Relaxed structures: Fe3N

One point defect at a time was put into Fe3N: Fe vacancy; N interstitial; C interstitial. The perfect cell has 24 atoms. Its lattice was held, and the atoms relaxed.

A neutral Fe vacancy in Fe3N (P6322), 24-atom cell, spin-polarized, relaxed in PBE (VASP):
23
Lattice="4.6554 0 4.3108 -2.3277 4.0317 4.3108 -2.3277 -4.0317 4.3108" pbc="T T T"
Fe 1.564 0.018 4.317
Fe -0.754 1.342 4.306
N -0.016 -2.674 5.39
N -2.323 1.307 5.38
N 2.351 1.327 5.419
Fe 0.748 -1.323 6.434
Fe -1.559 2.744 6.379
Fe -1.539 -2.704 6.47
Fe 3.145 -0.037 6.511
Fe 0.756 1.313 6.472
Fe -1.525 0.056 6.554
N 2.3 -1.373 7.523
N -2.305 -1.337 7.541
N -0.049 2.692 7.535
Fe 1.589 -2.728 8.612
Fe -0.741 -1.312 8.644
Fe -3.144 0.019 8.643
Fe 1.527 -0.04 8.605
Fe -0.801 1.322 8.63
Fe 1.546 2.686 8.602
Fe 0.78 -1.322 10.777
Fe -1.534 0.011 10.773
Fe 0.742 1.327 10.76

A neutral N interstitial in Fe3N (P6322), 24-atom cell, spin-polarized, relaxed in PBE (VASP):
{"group": "R32", "cell": {"a": 8.063, "c": 12.932}, "sites": [["Fe", "18f", 0.1055, 0.2145, 0.9158], ["Fe", "18f", 0.1063, 0.2163, 0.2497], ["Fe", "18f", 0.1086, 0.5555, 0.2498], ["N", "3b", 0, 0, 0.5], ["N", "9d", 0, 0.3301, 0], ["N", "9e", 0, 0.6584, 0.5]]}

A neutral C interstitial in Fe3N (P6322), 24-atom cell, spin-polarized, relaxed in PBE (VASP):
{"group": "R32", "cell": {"a": 8.063, "c": 12.932}, "sites": [["C", "3a", 0, 0, 0], ["Fe", "18f", 0.1037, 0.8883, 0.2507], ["Fe", "18f", 0.1073, 0.2152, 0.5824], ["Fe", "18f", 0.1079, 0.55, 0.5837], ["N", "9d", 0, 0.3436, 0], ["N", "9e", 0, 0.6628, 0.5]]}
